Co3Pt2Si5 (P4/mmm)

This crystal was modelled from Co3Ni2Si5 (P4/mmm; itself made from CoSi by substitution) by replacing Ni by Pt.

Our DFT code relaxed the cell in r2SCAN, with our DFT code's soft PAW datasets, plane waves to 500 eV, Gaussian smearing of 0.1 eV. A copy was also relaxed with the hybrid HSE06 (our DFT code), PBEsol (our DFT code) and the machine-learned potential PET-OMat-S.

Computing times, on virtual CPUs of a shared AMD EPYC server
Method | k-points | One run
r2SCAN (our DFT code) | 11×11×2 | 54 s on 1 CPU
PBEsol (our DFT code) | 11×11×2 | 35 s on 1 CPU
mBEEF (VASP) | 11×11×2 | not given
r2SCAN+rVV10 (our DFT code) | 11×11×2 | 2 min on 1 CPU
HSE06 (our DFT code) | 10×10×2 | 40 s on 4 CPUs
PET-OMat-S | n/a | under 1 s on 1 CPU
One run is the wall time to compute the 10-atom cell from scratch, at fixed geometry with those k-points, plus any analysis of its bands, orbitals and charges, which differs between methods.

A machine-learned potential finds that this structure, once disturbed, distorts and gains at least 103 meV per atom. The properties listed below are for a state with no moment on Co. HSE06 tends to make a metal's bands too wide and its moments too large, so a GGA is often nearer to measurement. The density of states is a broadened average over interpolated bands, and can be 20% or more from the value at the Fermi level itself.

Tetragonal, P4/mmm (No. 123), with a = 2.875 Å, c = 14.445 Å
Si 1d (1/2, 1/2, 1/2), 2h (1/2, 1/2, 0.2661), 2h (1/2, 1/2, 0.0890)
Co 2g (0, 0, 0.1807), 1a (0, 0, 0)
Pt 2g (0, 0, 0.3747)

Formation energy (eV/atom): r2SCAN gives −0.190, HSE06 gives −0.162, PBEsol gives −0.400, PET-OMat-S gives −0.304
Volume per atom (Å³): r2SCAN gives 11.94, HSE06 gives 11.83, PBEsol gives 11.90, PET-OMat-S gives 12.34
Density of states at E_F (states/eV per atom): r2SCAN gives 0.60, HSE06 gives 0.32, PBEsol gives 0.70
Highest phonon at Γ (cm⁻¹): HSE06 gives 442, PBEsol gives 406, PET-OMat-S gives 376

It has no band gap in r2SCAN. It has none in HSE06 either.

At 0 K, r2SCAN finds a vibration that is very soft or unstable.